Relaxed structures: TiTaC

Biaxial strain was applied to TiTaC in the (001) plane. Positive strain is tensile. Indices refer to the conventional cell of the ordered crystal (Imma). On the tetragonal axes of the simpler crystal in which Ti and Ta aren't told apart, (001) is of the type {001}. The atoms and the rest of the lattice relaxed, so that the only stress is the imposed one.

TiTaC (Imma), +0.75% biaxial strain in the (001) plane, relaxed in PBEsol (VASP):
{"group": "Imma", "cell": {"a": 6.183, "b": 6.224, "c": 8.235}, "sites": [["C", "4a", 0, 0, 0], ["C", "4d", 0.25, 0.25, 0.75], ["Ta", "8i", 0.2425, 0.25, 0.0064], ["Ti", "8h", 0, 0.014, 0.7447]]}

TiTaC (Imma), +1.5% biaxial strain in the (001) plane, relaxed in PBEsol (VASP):
{"group": "Imma", "cell": {"a": 6.229, "b": 6.27, "c": 8.118}, "sites": [["C", "4a", 0, 0, 0], ["C", "4d", 0.25, 0.25, 0.75], ["Ta", "8i", 0.2396, 0.25, 0.0094], ["Ti", "8h", 0, 0.0169, 0.7417]]}

TiTaC (Imma), +2.25% biaxial strain in the (001) plane, relaxed in PBEsol (VASP):
{"group": "Imma", "cell": {"a": 6.275, "b": 6.316, "c": 8.023}, "sites": [["C", "4a", 0, 0, 0], ["C", "4d", 0.25, 0.25, 0.75], ["Ta", "8i", 0.237, 0.25, 0.0119], ["Ti", "8h", 0, 0.0195, 0.7392]]}

TiTaC (Imma), +2.25% biaxial strain in the (001) plane, other dimensions held, relaxed in PBEsol (VASP):
{"group": "Imma", "cell": {"a": 6.275, "b": 6.316, "c": 8.357}, "sites": [["C", "4a", 0, 0, 0], ["C", "4d", 0.25, 0.25, 0.75], ["Ta", "8i", 0.2396, 0.25, 0.0039], ["Ti", "8h", 0, 0.0155, 0.7453]]}
